Computed properties of Li2CP2 (I4/mmm)

Li2CP2 was modelled from Li2CN2 (I4/mmm) by replacing N by P.

Method
Structure relaxed by PBEsol in the program Quantum ESPRESSO. Also run on that structure: the hybrid HSE06 (VASP). Relaxed separately: the machine-learned potential PET-OMat-S and LDA (VASP).

Computing times, on virtual CPUs of a shared server
Method | k-points | One run
PBEsol (Quantum ESPRESSO) | 6×6×6 | 2.7 min on 1 CPU
LDA (VASP) | 6×6×6 | not given
HSE06 (VASP) | 3×3×3 | not given
PET-OMat-S | n/a | under 1 s on 1 CPU
One run is the wall time to compute the 5-atom cell from scratch, at fixed geometry with those k-points, plus any analysis of its bands, orbitals and charges, which differs between methods.

The formation energy's elemental references include diamond-cubic C and orthorhombic P.

Structure
The crystal is tetragonal (I4/mmm). Its primitive cell in extended XYZ format, in Å:
5
Lattice="0 -4.8672 0 -4.8672 0 0 2.4336 -2.4336 -4.9642" pbc="T T T"
Li 0 -2.434 -2.482
Li -2.434 -4.867 -2.482
C 0 0 0
P -2.434 -2.434 -3.318
P 0 -4.867 -1.646

Li has 4 P at 2.57 Å.

Properties
Property | PBEsol | HSE06 | PET-OMat-S | LDA
Band gap (eV) | 0.89 | 1.45 | n/a | 0.81
Formation energy (eV/atom) | 0.044 | n/a | −0.060 | 0.063
Volume per atom (Å³) | 23.52 | n/a | 24.17 | 22.73
Bulk modulus (GPa) | n/a | n/a | 21 | n/a
Harmonic-mean hole mass (m_e) | n/a | n/a | n/a | 0.26
Highest TO phonon at Γ (cm⁻¹) | 1234 | n/a | 1221 | 1252

In PBEsol the gap is direct; the valence edge is mainly P p; the conduction edge is mainly C p.

Stability
At 0 K, PBEsol finds almost no stiffness against one strain, though local-orbital WC in the program SIESTA finds no imaginary vibration at the zone centre. In PBEsol it is unstable against its elements.